Relaxed structures: Na2Te

In Na2Te, one Te atom in 8 was replaced by P, As or Se. All runs used one cell of 24 atoms, in which the atoms and the lattice relaxed.

P substituting for Te in Na2Te (Pnma), 1 in 8, spin-polarized, relaxed in PBE (GPAW):
24
Lattice="-7.8536 4.761 0.0066 7.8536 4.761 -0.0066 0.0077 -4.761 -9.366" pbc="T T T"
Na 5.028 1.19 -8.757
Na -2.85 1.19 -8.714
P -5.866 1.19 -8.253
Te 1.962 1.19 -8.258
Na -0.162 -1.309 -7.783
Na -0.162 3.689 -7.783
Na -4.178 3.577 -6.295
Na 3.675 3.564 -6.302
Te -2.033 1.19 -5.781
Te 5.953 1.19 -5.841
Na 1.265 5.951 -5.46
Na 1.088 1.19 -5.319
Na -1.133 -1.194 -4.046
Na -1.133 3.574 -4.046
Te -5.893 3.574 -3.565
Te 1.961 3.568 -3.571
Na 4.153 1.19 -3.112
Na -3.707 1.19 -3.028
Na 0.255 5.951 -1.619
Na 0.314 1.19 -1.52
Te -1.966 3.574 -1.09
Te 5.888 3.567 -1.097
Na 2.743 3.44 -0.579
Na -5.11 3.701 -0.572

As substituting for Te in Na2Te (Pnma), 1 in 8, spin-polarized, relaxed in PBE (GPAW):
24
Lattice="-7.8811 4.7669 0.0141 7.8811 4.7669 -0.0141 0.0167 -4.7669 -9.4016" pbc="T T T"
Na -2.811 1.192 -8.766
Na 5.065 1.192 -8.786
Te 1.98 1.192 -8.294
As -5.867 1.192 -8.247
Na -0.184 -1.265 -7.799
Na -0.184 3.649 -7.799
Na -4.198 3.562 -6.31
Na 3.683 3.589 -6.324
Te 5.954 1.192 -5.855
Te -2.008 1.192 -5.816
Na 1.22 5.959 -5.424
Na 1.119 1.192 -5.343
Na -1.133 -1.194 -4.062
Na -1.133 3.577 -4.062
Te -5.912 3.578 -3.571
Te 1.969 3.573 -3.586
Na -3.712 1.192 -3.061
Na 4.167 1.192 -3.122
Na 0.311 1.192 -1.552
Na 0.254 5.959 -1.619
Te -1.965 3.57 -1.102
Te 5.916 3.58 -1.116
Na 2.775 3.479 -0.607
Na -5.106 3.671 -0.593

Se substituting for Te in Na2Te (Pnma), 1 in 8, relaxed in PBE (GPAW):
24
Lattice="-7.9005 4.7769 -0.0248 7.9005 4.7769 0.0248 -0.0293 -4.7769 -9.3186" pbc="T T T"
Na 5.028 1.194 -8.692
Na -2.984 1.194 -8.644
Se -5.986 1.194 -8.34
Te 1.956 1.194 -8.201
Na -0.2 -1.299 -7.779
Na -0.2 3.687 -7.779
Na 3.759 3.496 -6.197
Na -4.141 3.669 -6.222
Te 6.009 1.194 -5.776
Te -2.063 1.194 -5.742
Na 1.277 5.971 -5.454
Na 1.052 1.194 -5.286
Na -1.136 -1.194 -4.022
Na -1.136 3.582 -4.022
Te -5.943 3.585 -3.586
Te 1.957 3.581 -3.561
Na 4.181 1.194 -3.071
Na -3.748 1.194 -3.034
Na 0.224 5.971 -1.589
Na 0.241 1.194 -1.507
Te -2.01 3.605 -1.086
Te 5.89 3.561 -1.061
Na 2.761 3.492 -0.575
Na -5.14 3.673 -0.6
